Crystal record: Ta2MoCN2 (Ama2)

This crystal was modelled from Ta2VCN2 (Ama2; itself made from TaN by substitution) by replacing V by Mo.

The geometry is from r2SCAN (our DFT code, 500 eV cutoff) under symmetry constraints. Values from the hybrid HSE06 (our DFT code) follow a separate relaxation.

Computing times, on virtual CPUs of a shared AMD EPYC server
Method | k-points | One run
r2SCAN (our DFT code) | 6×8×8 | 1.8 min on 1 CPU
r2SCAN-L (VASP) | 6×8×8 | not given
r2SCAN+rVV10 (our DFT code) | 6×8×8 | 2.3 min on 2 CPUs
HSE06 (our DFT code) | 6×8×8 | 78 s on 8 CPUs
HISS+SOC (our DFT code) | 6×8×8 | 7.2 min on 16 CPUs
PBEsol+DMFT (w2dynamics) | 8×8×6 | not given
One run is the wall time to compute the 12-atom cell from scratch, at fixed geometry with those k-points, plus any analysis of its bands, orbitals and charges, which differs between methods. DMFT's k-points and times are for primitive cells, which can have fewer atoms, and one run covers its bands and all the iterations of its loop.

The formation energy's elemental references include diamond-cubic C. The resistivity is only the part that phonons cause in a perfect, ordered crystal, by the Boltzmann equation with harmonic phonons and no thermal expansion. In tests, half of 74 compounds measured 1.1 to 2 times r2SCAN's value, or 1.2 to 2.1 times PBEsol's, in part from their defects. A quarter measured more, carbides often several times as much, and a few about a third less than was computed. Spin-orbit coupling is left out, and can matter with Ta: in tests with Ta, W, Re, Ir and Pt, leaving it out put the resistivity 4 to 36% low. The mean over directions is the inverse of the mean conductivity, and is near a polycrystal's value. HSE06 tends to make a metal's bands too wide and its moments too large, so a GGA is often nearer to measurement.

The crystal is orthorhombic (Ama2). Its primitive cell in extended XYZ format, in Å:
12
Lattice="5.7692 0 0 0 4.5623 2.5792 0 -4.5623 2.5792" pbc="T T T"
C 0 0 2.026
C 2.885 0 2.026
N 0.007 -2.781 1.584
N 5.763 2.781 1.584
N 2.878 -2.781 1.584
N 2.891 2.781 1.584
Mo 1.442 -1.477 2.584
Mo 4.327 1.477 2.584
Ta 0 0 5.124
Ta 1.442 1.535 2.574
Ta 2.885 0 5.124
Ta 4.327 -1.535 2.574

Property | Method and value
Formation energy (eV/atom) | r2SCAN gives −0.796, HSE06 gives −0.736
Volume per atom (Å³) | r2SCAN gives 11.31, HSE06 gives 11.16
Resistivity from phonons at 300 K (mean over directions), in μΩ cm | r2SCAN gives 28.8

It has no band gap in r2SCAN, and the states at the Fermi level are mainly Mo d and Ta d. It has none in HSE06 or HISS+SOC either. Dynamical mean-field theory (PBEsol+DMFT in w2dynamics; U = 3.7 eV and J = 0.53 eV on Mo d; a static U of 6 eV on N p) describes the paramagnet at 600 K. Such results depend on U and J, and some true Mott insulators stay metals. The paramagnet is a Fermi liquid. It has a mass enhancement of 1.1 and no large unscreened d moment.

At 0 K, r2SCAN finds no imaginary vibration in a supercell of 96 atoms.